Computed properties of Sr2ScTaO6 (Fm-3m)

Sr2ScTaO6 was modelled from Ba2BiTaO6 (Amm2; itself made from PbZrO3 by substitution) by relaxing it anew from a structure of space group R-3, then replacing Bi by Sc, then replacing Ba by Sr.

Method
VASP relaxed the cell in PBEsol, with PBE PAW potentials (O, Sc_sv, Sr_sv, Ta_pv), a 520 eV cutoff, Gaussian smearing of 0.02 eV. That geometry also served for the hybrid HSE06 (VASP). A copy was also relaxed with PBE (GPAW).

Computing times, on virtual CPUs of a shared server
Method | k-points | One run
PBEsol (VASP) | 6×6×6 | not given
PBE (GPAW) | 6×6×6 | 2.6 min on 2 CPUs
HSE06 (VASP) | 3×3×3 | not given
One run is the wall time to compute the 10-atom cell from scratch, at fixed geometry with those k-points, plus any analysis of its bands, orbitals and charges, which differs between methods.

A machine-learned potential finds that this structure, once disturbed, distorts and gains at least 21 meV per atom. A static permittivity above about 25 can be sensitive to the pseudopotential for Ta. Programs then differ by 10 to 40%, and two that agree can share an error.

Structure
data_Sr2ScTaO6
_symmetry_space_group_name_H-M 'Fm-3m'
_symmetry_Int_Tables_number 225
_cell_length_a 8.078
_cell_length_b 8.078
_cell_length_c 8.078
_cell_angle_alpha 90
_cell_angle_beta 90
_cell_angle_gamma 90
loop_
_atom_site_label
_atom_site_fract_x
_atom_site_fract_y
_atom_site_fract_z
O1 0 0 0.2553
Sr1 0.25 0.25 0.25
Ta1 0 0 0.5
Sc1 0 0 0

Properties
Method | Band gap (eV) | Formation energy (eV/atom) | Volume per atom (Å³) | Mean static permittivity
PBEsol | 3.12 | −3.293 | 13.18 | 147.1
HSE06 | 4.74 | n/a | n/a | n/a
PBE | 3.16 | −3.169 | 13.59 | n/a

In PBEsol the gap is direct; the valence edge is mainly O p; the conduction edge is mainly Ta d and Sc d.

Experiment
A sample of this composition has been made, with a cell that fits P21/c (Barnes et al., 2006).

Stability
At 0 K, PBEsol finds it unstable, with imaginary vibration at the zone centre (down to 154i cm⁻¹).